Relaxed structures: Hf2STe3

One point defect at a time was put into Hf2STe3: S vacancy; Hf-on-Te antisite (site 2 of 3); Hf vacancy (8-fold site). The perfect cell has 36 atoms. Its lattice was held, and the atoms relaxed.

Hf2STe3 (C2/m), relaxed in rVV10:
{"group": "C2/m", "cell": {"a": 17.5, "b": 3.916, "c": 13.546, "beta": 127.67}, "sites": [["Hf", "4i", 0.2486, 0.5, 0.8701], ["Hf", "4i", 0.2493, 0, 0.6295], ["S", "4i", 0.1566, 0, 0.7195], ["Te", "4i", 0.1152, 0, 0.1867], ["Te", "4i", 0.1189, 0.5, 0.9331], ["Te", "4i", 0.119, 0.5, 0.4417]]}

A neutral S vacancy in Hf2STe3 (C2/m), 36-atom cell, relaxed in r2SCAN+D3(BJ):
35
Lattice="8.7796 -5.8332 -0.36 -8.7796 -5.8332 0.36 -1.0715 -5.8332 -10.6098" pbc="T T T"
Te 5.06 -9.601 -9.984
Te -3.755 -7.778 -9.9
Te -3.719 -11.787 -9.624
Hf 2.285 -13.611 -9.416
Hf 2.196 -9.672 -9.364
Hf -6.584 -11.716 -9.004
Te -0.471 -13.611 -8.696
Te -0.556 -9.728 -8.678
Te -0.556 -5.827 -8.678
S 2.733 -11.659 -7.848
S 2.704 -7.778 -7.808
S -6.046 -9.729 -7.487
Hf 0.453 -11.625 -6.83
Hf 0.373 -7.778 -6.725
Hf -8.326 -9.763 -6.47
Te 6.442 -9.677 -6.11
Te -2.337 -11.711 -5.75
Te -2.379 -7.778 -5.799
Te 1.265 -9.716 -4.832
Te 1.265 -5.84 -4.832
Te -7.28 -7.778 -4.561
Hf 7.697 -7.778 -4.45
Hf -1.501 -9.72 -3.86
Hf -1.501 -5.835 -3.86
S -3.818 -9.706 -2.773
S -3.818 -5.849 -2.773
Te -0.701 -11.735 -1.987
Te -0.701 -3.82 -1.987
Te -0.59 -7.778 -1.943
Hf 5.444 -5.522 -1.31
Hf -3.377 -7.778 -1.236
Te 2.701 -9.725 -0.895
Te 2.701 -5.83 -0.895
Hf -3.336 -4.2 -0.95
Te -6.163 -7.778 -0.472

A neutral S vacancy in Hf2STe3 (C2/m), 36-atom cell, relaxed in rVV10:
35
Lattice="8.7398 -5.8745 -0.4247 -8.7398 -5.8745 0.4247 -0.9916 -5.8745 -10.6861" pbc="T T T"
Te 5.146 -9.667 -10.117
Te -3.622 -7.833 -9.957
Te -3.594 -11.873 -9.693
Hf 2.368 -13.707 -9.479
Hf 2.269 -9.737 -9.429
Hf -6.471 -11.803 -9.004
Te -0.42 -13.707 -8.755
Te -0.513 -9.799 -8.736
Te -0.513 -5.866 -8.736
S 2.838 -11.741 -7.897
S 2.804 -7.833 -7.856
S -5.902 -9.799 -7.472
Hf 0.536 -11.705 -6.869
Hf 0.442 -7.833 -6.748
Hf -8.203 -9.835 -6.444
Te 6.406 -9.745 -6.249
Te -2.368 -7.833 -5.879
Te -2.334 -11.795 -5.825
Te 1.338 -9.786 -4.83
Te 1.338 -5.88 -4.83
Hf 7.688 -7.833 -4.563
Te -7.154 -7.833 -4.5
Hf -1.502 -9.796 -3.9
Hf -1.502 -5.869 -3.9
S -3.846 -9.783 -2.809
S -3.846 -5.882 -2.809
Te -0.667 -11.817 -2.003
Te -0.567 -7.833 -1.956
Te -0.667 -3.848 -2.003
Hf 5.4 -5.567 -1.379
Hf -3.388 -7.833 -1.268
Hf -3.34 -4.224 -0.954
Te 2.637 -9.79 -0.914
Te 2.637 -5.875 -0.914
Te -6.183 -7.833 -0.42

A neutral Hf-on-Te antisite (site 2 of 3) in Hf2STe3 (C2/m), 36-atom cell, relaxed in r2SCAN+D3(BJ):
36
Lattice="8.7796 -5.8332 -0.36 -8.7796 -5.8332 0.36 -1.0715 -5.8332 -10.6098" pbc="T T T"
Te 5.079 -9.709 -10.199
Te -3.702 -11.666 -9.817
Te -3.701 -7.791 -9.839
Hf 2.346 -13.681 -9.396
Hf 2.346 -9.652 -9.396
Hf -6.457 -11.666 -9.004
Te -0.416 -13.622 -8.611
Te -0.416 -9.71 -8.611
Te -0.463 -5.833 -8.642
S 2.784 -11.666 -7.89
S 2.729 -7.751 -7.761
S -6.05 -9.749 -7.401
Hf 0.542 -11.666 -6.755
Hf 0.394 -7.725 -6.695
Hf -8.386 -9.775 -6.335
Te 6.36 -9.645 -6.29
Te -2.276 -11.666 -5.868
Te -2.42 -7.854 -5.93
Te 1.344 -9.627 -4.788
Te -7.436 -7.872 -4.428
Hf 7.278 -7.785 -4.308
Hf -1.823 -5.833 -4.042
Hf -1.502 -9.715 -3.947
Hf 1.01 -5.833 -3.587
S 5.009 -7.779 -3.196
S -3.771 -9.721 -2.836
S -3.976 -5.833 -2.786
Te -0.569 -7.703 -2.093
Te -0.569 -3.964 -2.093
Te -0.547 -11.666 -2.048
Hf 5.493 -5.833 -1.639
Hf -3.372 -7.741 -1.265
Hf -3.372 -3.925 -1.265
Te 2.684 -5.833 -0.917
Te 2.659 -9.734 -0.829
Te -6.12 -7.766 -0.469

A neutral Hf-on-Te antisite (site 2 of 3) in Hf2STe3 (C2/m), 36-atom cell, relaxed in rVV10:
36
Lattice="8.7398 -5.8745 -0.4247 -8.7398 -5.8745 0.4247 -0.9916 -5.8745 -10.6861" pbc="T T T"
Te 5.182 -9.776 -10.33
Te -3.566 -11.749 -9.88
Te -3.558 -7.847 -9.905
Hf 2.433 -13.779 -9.442
Hf 2.433 -9.719 -9.442
Hf -6.328 -11.749 -8.986
Te -0.362 -13.725 -8.666
Te -0.362 -9.773 -8.666
Te -0.421 -5.874 -8.708
S 2.893 -11.749 -7.926
S 2.838 -7.804 -7.797
S -5.902 -9.82 -7.372
Hf 0.617 -11.749 -6.785
Hf 0.473 -7.755 -6.714
Te 6.325 -9.711 -6.432
Hf -8.266 -9.868 -6.289
Te -2.272 -11.749 -5.955
Te -2.415 -7.913 -6.007
Te 1.416 -9.691 -4.785
Te -7.324 -7.933 -4.36
Hf 7.239 -7.829 -4.416
Hf -1.848 -5.874 -4.096
Hf -1.501 -9.795 -3.991
Hf 1.076 -5.874 -3.713
S 4.941 -7.835 -3.292
S -3.799 -9.788 -2.867
S -4.005 -5.874 -2.81
Te -0.511 -11.749 -2.064
Te -0.538 -7.753 -2.13
Te -0.538 -3.996 -2.13
Hf 5.449 -5.874 -1.721
Hf -3.383 -7.805 -1.264
Hf -3.383 -3.944 -1.264
Te 2.647 -5.874 -0.913
Te 2.606 -9.802 -0.828
Te -6.134 -7.822 -0.404

A neutral Hf vacancy (8-fold site) in Hf2STe3 (C2/m), 36-atom cell, relaxed in r2SCAN+D3(BJ):
35
Lattice="8.7796 -5.8332 -0.36 -8.7796 -5.8332 0.36 -1.0715 -5.8332 -10.6098" pbc="T T T"
Te 5.049 -9.746 -10.267
Te -3.731 -11.642 -9.907
Te -3.739 -7.778 -9.903
Hf 2.345 -13.611 -9.371
Hf 2.353 -9.732 -9.365
Hf -6.427 -11.656 -9.005
Te -0.401 -13.611 -8.558
Te -0.442 -9.769 -8.523
Te -0.442 -5.787 -8.523
S 2.857 -11.665 -7.829
S 2.772 -7.778 -7.792
S -5.923 -9.723 -7.468
Hf 0.504 -7.778 -6.684
Hf 0.624 -11.719 -6.615
Hf -8.156 -9.669 -6.255
Te 6.613 -9.546 -6.125
Te -2.167 -11.842 -5.765
Te -2.291 -7.778 -5.834
Te 1.279 -9.701 -4.699
Te 1.279 -5.854 -4.699
Te -7.225 -7.778 -4.445
Hf -1.56 -9.83 -3.88
Hf -1.56 -5.726 -3.88
S 4.649 -7.778 -3.155
S -3.877 -9.723 -2.885
S -3.877 -5.832 -2.885
Te -0.742 -11.817 -2.067
Te -0.742 -3.738 -2.067
Te -0.678 -7.778 -1.983
Hf 5.238 -5.921 -1.73
Hf -3.542 -3.801 -1.37
Hf -3.465 -7.778 -1.298
Te 2.541 -9.748 -0.743
Te 2.541 -5.807 -0.743
Te -6.176 -7.778 -0.41

A neutral Hf vacancy (8-fold site) in Hf2STe3 (C2/m), 36-atom cell, relaxed in rVV10:
35
Lattice="8.7398 -5.8745 -0.4247 -8.7398 -5.8745 0.4247 -0.9916 -5.8745 -10.6861" pbc="T T T"
Te 5.148 -9.813 -10.369
Te -3.592 -11.727 -9.945
Te -3.604 -7.833 -9.945
Hf 2.417 -13.707 -9.442
Hf 2.433 -9.804 -9.431
Hf -6.307 -11.736 -9.006
Te -0.372 -13.707 -8.643
Te -0.407 -9.831 -8.61
Te -0.407 -5.834 -8.61
S 2.934 -11.752 -7.878
S 2.859 -7.833 -7.843
S -5.806 -9.787 -7.453
Hf 0.664 -11.802 -6.661
Hf 0.561 -7.833 -6.738
Te 6.558 -9.637 -6.273
Hf -8.076 -9.738 -6.236
Te -2.29 -7.833 -5.904
Te -2.182 -11.902 -5.848
Te 1.342 -9.771 -4.721
Te 1.342 -5.894 -4.721
Te -7.137 -7.833 -4.389
Hf -1.556 -9.901 -3.92
Hf -1.556 -5.765 -3.92
S 4.623 -7.833 -3.242
S -3.884 -9.792 -2.892
S -3.884 -5.873 -2.892
Te -0.681 -11.877 -2.065
Te -0.681 -3.788 -2.065
Te -0.63 -7.833 -1.999
Hf 5.224 -5.966 -1.796
Hf -3.515 -3.824 -1.371
Hf -3.447 -7.833 -1.287
Te 2.505 -9.822 -0.77
Te 2.505 -5.844 -0.77
Te -6.175 -7.833 -0.366
